Relaxed structures: Na2CdZn3AlGaS8

In Na2CdZn3AlGaS8, every S atom was replaced by O, Se or Te. Each began in the structure of Na2CdZn3AlGaS8, and the atoms and the lattice relaxed within its symmetry.

Na2CdZn3AlGaS8 (P1), relaxed in optPBE-vdW (VASP):
16
Lattice="6.5063 0.0303 0.0015 0.0233 6.7722 0.0026 -0.0009 -0.025 8.2515" pbc="T T T"
S 2.678 0.136 0.003
S 2.552 3.411 1.875
Cd 6.487 3.385 2.123
Zn 3.241 5.681 2.051
S 5.605 5.792 2.256
Na 3.151 2.197 4.195
S 2.286 6.406 4.151
Ga 6.482 6.656 4.19
S 5.878 2.122 4.286
S 5.597 5.552 6.003
Zn 6.494 3.376 6.21
Zn 3.223 5.619 6.228
S 2.352 3.417 6.451
Al 3.249 2.342 8.24
S 5.512 2.494 8.161
Na 6.505 6.763 8.202

Na2CdZn3AlGaS8 (P1), relaxed in HSE06 (our DFT code):
16
Lattice="6.4496 0.0238 0.0017 0.0165 6.7374 0.0035 -0.0006 -0.0238 8.193" pbc="T T T"
S 2.672 0.134 0.004
S 2.511 3.402 1.852
Zn 3.206 5.65 2.038
Cd 6.425 3.364 2.109
S 5.549 5.736 2.261
S 2.254 6.355 4.124
S 5.859 2.095 4.245
Na 3.126 2.181 4.165
Ga 6.422 6.612 4.159
S 5.542 5.512 5.942
Zn 6.43 3.352 6.162
Zn 3.189 5.588 6.186
S 2.325 3.407 6.416
S 5.46 2.503 8.112
Na 6.422 6.731 8.148
Al 3.216 2.332 8.184

Na2CdZn3AlGaS8 (P1), relaxed in LDA (CP2K):
16
Lattice="6.3525 0.0338 0.0005 0.0272 6.613 0.0018 -0.0021 -0.0253 8.042" pbc="T T T"
S 2.486 3.352 1.834
Zn 3.162 5.554 1.997
Cd 6.334 3.311 2.071
S 5.457 5.653 2.197
S 2.242 6.234 4.043
Na 3.073 2.144 4.091
Ga 6.331 6.498 4.087
S 5.748 2.083 4.183
S 5.453 5.411 5.854
Zn 6.342 3.307 6.046
Zn 3.151 5.485 6.062
S 2.281 3.36 6.279
S 5.397 2.452 7.946
S 2.636 0.084 8.04
Al 3.17 2.288 8.027
Na 6.37 6.611 7.998

Na2CdZn3AlGaO8 (P1), relaxed in r2SCAN (our DFT code):
16
Lattice="5.2863 0.0142 0.0028 0.0078 5.5548 0.0036 0.0013 -0.0187 6.8984" pbc="T T T"
O 2.148 2.764 1.471
Cd 5.239 2.725 1.747
Zn 2.598 4.69 1.702
O 4.55 4.796 1.945
Na 2.551 1.865 3.524
O 1.82 5.202 3.478
Ga 5.258 5.446 3.51
O 4.872 1.691 3.616
O 4.543 4.549 4.951
Zn 5.273 2.744 5.209
Zn 2.592 4.62 5.232
O 1.928 2.775 5.517
O 4.392 2.036 6.778
O 2.221 0.164 6.898
Al 2.641 1.909 6.887
Na 5.208 5.506 6.853

Na2CdZn3AlGaO8 (P1), relaxed in HSE06 (our DFT code):
16
Lattice="5.3097 0.0121 0.0024 0.0056 5.5897 0.005 0.0007 -0.0172 6.8838" pbc="T T T"
O 2.143 2.786 1.462
Cd 5.265 2.746 1.742
Zn 2.614 4.713 1.701
O 4.57 4.806 1.949
Na 2.567 1.865 3.513
O 1.819 5.242 3.472
Ga 5.281 5.479 3.505
O 4.899 1.691 3.599
O 4.566 4.576 4.943
Zn 5.292 2.76 5.196
Zn 2.606 4.644 5.222
O 1.933 2.793 5.504
O 4.401 2.053 6.77
Na 5.226 5.556 6.845
O 2.233 0.178 6.884
Al 2.648 1.925 6.872

Na2CdZn3AlGaSe8 (P1), relaxed in r2SCAN (our DFT code):
16
Lattice="6.7615 0.0299 0.0018 0.0226 7.0513 0.0046 -0.0007 -0.0238 8.554" pbc="T T T"
Se 2.782 0.113 0.002
Se 2.631 3.56 1.969
Zn 3.367 5.903 2.127
Cd 6.742 3.544 2.216
Se 5.818 6.019 2.33
Na 3.276 2.261 4.347
Se 2.382 6.66 4.303
Ga 6.734 6.93 4.344
Se 6.106 2.219 4.436
Se 5.811 5.78 6.237
Zn 6.746 3.524 6.43
Zn 3.348 5.841 6.455
Se 2.438 3.566 6.66
Na 6.737 0.014 8.5
Al 3.376 2.44 8.544
Se 5.755 2.619 8.475

Na2CdZn3AlGaSe8 (P1), relaxed in HSE06 (our DFT code):
16
Lattice="6.7908 0.0261 0.0018 0.0185 7.0841 0.0045 -0.0006 -0.024 8.576" pbc="T T T"
Se 2.794 0.125 0.005
Se 2.631 3.576 1.967
Zn 3.378 5.93 2.134
Cd 6.77 3.551 2.213
Se 5.845 6.026 2.344
Se 2.385 6.699 4.316
Se 6.139 2.217 4.435
Na 3.298 2.273 4.354
Ga 6.76 6.955 4.354
Se 5.84 5.806 6.254
Zn 6.771 3.532 6.445
Zn 3.361 5.87 6.475
Se 2.45 3.578 6.679
Na 6.764 0.015 8.531
Se 5.767 2.625 8.501
Al 3.384 2.454 8.567

Na2CdZn3AlGaTe8 (P1), relaxed in optPBE-vdW (VASP):
16
Lattice="7.4543 0.0302 0.0034 0.0221 7.7482 0.0121 0.0011 -0.0175 9.2728" pbc="T T T"
Te 3.015 0.102 0.002
Te 2.866 3.91 2.185
Zn 3.719 6.463 2.309
Cd 7.441 3.912 2.412
Te 6.414 6.587 2.489
Na 3.653 2.465 4.706
Te 2.648 7.379 4.664
Ga 7.423 7.624 4.715
Te 6.687 2.464 4.8
Te 6.409 6.359 6.826
Zn 7.441 3.882 6.982
Zn 3.695 6.421 7.001
Te 2.688 3.919 7.16
Na 0.005 0.023 9.218
Te 6.36 2.848 9.219
Al 3.71 2.681 9.266

Na2CdZn3AlGaTe8 (P1), relaxed in r2SCAN (our DFT code):
16
Lattice="7.3471 0.0287 0.003 0.0205 7.6607 0.0074 0.0005 -0.0227 9.1709" pbc="T T T"
Te 2.999 0.093 0.004
Te 2.822 3.885 2.146
Zn 3.659 6.398 2.288
Cd 7.333 3.862 2.382
Te 6.312 6.498 2.482
Te 2.601 7.268 4.615
Na 3.592 2.435 4.651
Te 6.616 2.423 4.741
Ga 7.313 7.53 4.662
Te 6.309 6.273 6.727
Zn 7.329 3.837 6.888
Zn 3.642 6.337 6.918
Te 2.639 3.885 7.092
Na 7.342 0.042 9.127
Te 6.276 2.838 9.104
Al 3.659 2.646 9.161

Na2CdZn3AlGaTe8 (P1), relaxed in LDA (CP2K):
16
Lattice="7.2369 0.0306 0.0017 0.0227 7.5444 0.0085 -0.0009 -0.0209 8.9828" pbc="T T T"
Te 2.931 0.077 0.001
Te 2.787 3.825 2.136
Zn 3.604 6.305 2.239
Cd 7.231 3.809 2.324
Te 6.218 6.404 2.404
Te 2.578 7.179 4.519
Na 3.546 2.388 4.564
Te 6.488 2.405 4.64
Ga 7.203 7.427 4.568
Te 6.217 6.183 6.62
Zn 7.223 3.785 6.744
Zn 3.592 6.247 6.776
Te 2.6 3.83 6.921
Na 0 0.019 8.94
Te 6.191 2.768 8.913
Al 3.595 2.602 8.976

Na2CdZn3AlGaSe8 (P1), held on the lattice of Na2CdZn3AlGaS8, relaxed in PBEsol (our DFT code):
16
Lattice="6.4004 0.0312 0.0023 0.0243 6.6801 0.0034 0.0001 -0.0236 8.1219" pbc="T T T"
Se 2.437 0.241 0.127
Al 3.229 2.445 0.255
Se 5.702 5.712 1.756
Zn 3.334 5.677 2.043
Cd 0.101 3.257 2.09
Se 2.67 3.403 2.295
Ga 0.036 6.434 3.847
Se 2.37 6.631 4.054
Se 5.661 1.977 4.162
Na 3.081 2.474 4.746
Se 5.206 5.063 5.332
Zn 6.332 3.112 6.149
Zn 3.143 5.864 6.199
Se 2.096 3.769 6.816
Na 6.422 6.283 7.353
Se 5.531 2.103 8.119

Na2CdZn3AlGaSe8 (P1), held on the lattice of Na2CdZn3AlGaS8, relaxed in r2SCAN (our DFT code) (doubtful: this method may have relaxed the cell to another structure than the given one):
16
Lattice="6.4219 0.0283 0.0017 0.0213 6.7048 0.0029 -0.0007 -0.0244 8.1764" pbc="T T T"
Se 5.53 2.405 0.023
Se 2.518 0.109 0.076
Al 3.22 2.336 0.138
Se 5.652 5.836 1.914
Zn 3.296 5.612 2.033
Se 2.622 3.336 2.127
Cd 0.051 3.393 2.189
Ga 6.405 6.608 3.971
Se 2.307 6.373 4.092
Se 5.704 2.112 4.258
Na 3.04 2.169 4.429
Se 5.4 5.353 5.671
Zn 6.387 3.271 6.212
Zn 3.122 5.68 6.227
Se 2.284 3.474 6.545
Na 6.392 6.636 7.69

Na2CdZn3AlGaSe8 (P1), held on the lattice of Na2CdZn3AlGaS8, relaxed in HSE06 (our DFT code) (doubtful: this method may have relaxed the cell to another structure than the given one):
16
Lattice="6.4504 0.0241 0.0016 0.0169 6.7376 0.0033 -0.0007 -0.024 8.1936" pbc="T T T"
Se 5.539 2.444 0.014
Se 2.545 0.101 0.065
Al 3.227 2.337 0.112
Zn 3.288 5.635 2.038
Se 5.657 5.85 1.968
Se 2.606 3.348 2.09
Cd 0.04 3.411 2.18
Ga 6.423 6.648 4.012
Se 2.3 6.381 4.11
Se 5.731 2.133 4.254
Na 3.064 2.146 4.373
Se 5.457 5.425 5.756
Zn 6.421 3.302 6.211
Zn 3.139 5.669 6.238
Se 2.313 3.445 6.505
Na 6.42 6.704 7.795
